Computed properties of LaCuZr2O6 (P4/mmm)

LaCuZr2O6 was modelled from LaAgTi2O6 (P4/mmm; itself made from SrTiO3 by substitution) by replacing Ag by Cu, then replacing Ti by Zr.

How was it computed?
We optimised the atoms and lattice with plane-wave PBE, keeping the symmetry. We then ran the hybrid HSEsol on the result. For comparison we relaxed it with the machine-learned potential CHGNet 0.3.0.

Computing times, on virtual CPUs of a shared Intel Xeon (Granite Rapids) server
Method | k-points | One run
PBE | 9×9×5 | 99 s on 1 CPU
r2SCAN+D3(BJ) | 9×9×5 | 2.9 min on 2 CPUs
HSEsol | 5×5×3 | 3.1 min on 2 CPUs
CHGNet 0.3.0 | n/a | under 1 s on 1 CPU
One run is the wall time to compute the 10-atom cell from scratch, at fixed geometry with those k-points, plus any analysis of its bands, orbitals and charges, which differs between methods.

A machine-learned potential finds that this structure, once disturbed, distorts and gains at least 191 meV per atom.

Where are the atoms?
The crystal is tetragonal (P4/mmm). Its primitive cell in JSON:
{"lattice_angstrom": [[-4.0733, 0.0, 0.0], [0.0, -4.0733, 0.0], [0.0, 0.0, 8.4235]], "species": ["O", "O", "O", "O", "O", "O", "Zr", "Zr", "Cu", "La"], "fractional": [[0.0, 0.5, 0.286], [0.5, 0.0, 0.286], [0.5, 0.5, 0.0], [0.0, 0.5, 0.714], [0.5, 0.0, 0.714], [0.5, 0.5, 0.5], [0.5, 0.5, 0.2454], [0.5, 0.5, 0.7546], [0.0, 0.0, 0.0], [0.0, 0.0, 0.5]]}

What does the calculation predict?
Band gap (eV): PBE gives 0.75, HSEsol gives 2.39
Formation energy (eV/atom): PBE gives −2.731
Volume per atom (Å³): PBE gives 13.98, CHGNet 0.3.0 gives 14.23
Bulk modulus (GPa): PBE gives 160
Harmonic-mean electron mass (m_e): PBE gives 0.407
Shear modulus (GPa): PBE gives 46

In PBE the gap is indirect; the valence edge is mainly Cu d.

What is known of its stability?
At 0 K, PBE finds it unstable, with imaginary vibration at the zone centre (down to 147i cm⁻¹).